Relaxed structures: CoBi2GeO6

Biaxial strain was applied to CoBi2GeO6 in the (0001) plane. Positive strain is tensile. Indices refer to the conventional cell of the ordered crystal (R3). The atoms and the rest of the lattice relaxed, so that the only stress is the imposed one.

CoBi2GeO6 (R3), -0.75% biaxial strain in the (0001) plane, spin-polarized, relaxed in LDA (VASP):
{"group": "R3", "cell": {"a": 5.451, "c": 13.358}, "sites": [["Bi", "3a", 0, 0, 0.4914], ["Bi", "3a", 0, 0, 0.9895], ["Co", "3a", 0, 0, 0.7241], ["Ge", "3a", 0, 0, 0.2172], ["O", "9b", 0.1036, 0.3347, 0.2873], ["O", "9b", 0.1106, 0.7463, 0.7899]]}

CoBi2GeO6 (R3), -1.5% biaxial strain in the (0001) plane, spin-polarized, relaxed in LDA (VASP):
{"group": "R3", "cell": {"a": 5.41, "c": 13.474}, "sites": [["Bi", "3a", 0, 0, 0.0094], ["Bi", "3a", 0, 0, 0.5086], ["Co", "3a", 0, 0, 0.2772], ["Ge", "3a", 0, 0, 0.783], ["O", "9b", 0.0021, 0.4389, 0.0463], ["O", "9b", 0.0294, 0.5844, 0.543]]}

CoBi2GeO6 (R3), -2.25% biaxial strain in the (0001) plane, spin-polarized, relaxed in LDA (VASP):
{"group": "R3", "cell": {"a": 5.369, "c": 13.596}, "sites": [["Bi", "3a", 0, 0, 0.4914], ["Bi", "3a", 0, 0, 0.9918], ["Co", "3a", 0, 0, 0.7214], ["Ge", "3a", 0, 0, 0.2167], ["O", "9b", 0.1074, 0.3361, 0.2866], ["O", "9b", 0.1129, 0.752, 0.7909]]}

CoBi2GeO6 (R3), -2.25% biaxial strain in the (0001) plane, other dimensions held, spin-polarized, relaxed in LDA (VASP):
{"group": "R3", "cell": {"a": 5.369, "c": 13.242}, "sites": [["Bi", "3a", 0, 0, 0.4879], ["Bi", "3a", 0, 0, 0.9871], ["Co", "3a", 0, 0, 0.7227], ["Ge", "3a", 0, 0, 0.2173], ["O", "9b", 0.1053, 0.3352, 0.2886], ["O", "9b", 0.1115, 0.7493, 0.791]]}
